LaCuInGa2 (Imm2)

The starting structure is a calculated one from the Alexandria database (agm005004077).

Method
We optimised the atoms and lattice with plane-wave r2SCAN in VASP, keeping the symmetry. We then ran optPBE-vdW (VASP) on the result. For comparison we relaxed it with PBEsol (VASP) and the machine-learned potential PET-MAD-S 1.6.

Computing times, on virtual CPUs of a shared Intel Xeon server
Method | k-points | One run
r2SCAN (VASP) | 10×10×10 | not given
r2SCAN (GPAW) | 10×10×10 | 11 min on 6 CPUs
PBEsol (VASP) | 10×10×10 | not given
optPBE-vdW (VASP) | 10×10×10 | not given
PET-MAD-S 1.6 | n/a | under 1 s on 1 CPU
One run is the wall time to compute the 5-atom cell from scratch, at fixed geometry with those k-points, plus any analysis of its bands, orbitals and charges, which differs between methods.

optPBE-vdW is a nonlocal van der Waals functional whose exchange was fitted to molecular dimers. The density of states is a broadened average over interpolated bands, and can be 20% or more from the value at the Fermi level itself. The k-mesh alone can make changes of about 3% in the density of states, so its trend here is hardly resolved.

Structure
data_LaCuInGa2
_symmetry_space_group_name_H-M 'Imm2'
_symmetry_Int_Tables_number 44
_cell_length_a 4.322
_cell_length_b 4.392
_cell_length_c 10.888
_cell_angle_alpha 90
_cell_angle_beta 90
_cell_angle_gamma 90
loop_
_atom_site_label
_atom_site_fract_x
_atom_site_fract_y
_atom_site_fract_z
Cu1 0 0 0.6294
Ga1 0 0 0.4111
Ga2 0 0.5 0.2503
In1 0.5 0 0.2522
La1 0 0 0.9992

Properties
Formation energy (eV/atom): r2SCAN gives −0.559, PBEsol gives −0.510, PET-MAD-S 1.6 gives −0.561
Volume per atom (Å³): r2SCAN gives 20.67, PBEsol gives 20.11, PET-MAD-S 1.6 gives 20.56
Bulk modulus (GPa): PET-MAD-S 1.6 gives 68
Density of states within 0.4 eV of E_F (states/eV per atom): r2SCAN gives 0.29, PBEsol gives 0.31, optPBE-vdW gives 0.33

It has no band gap in r2SCAN.

Stability
At 0 K, PET-MAD-S 1.6 finds no imaginary vibration in a supercell of 40 atoms.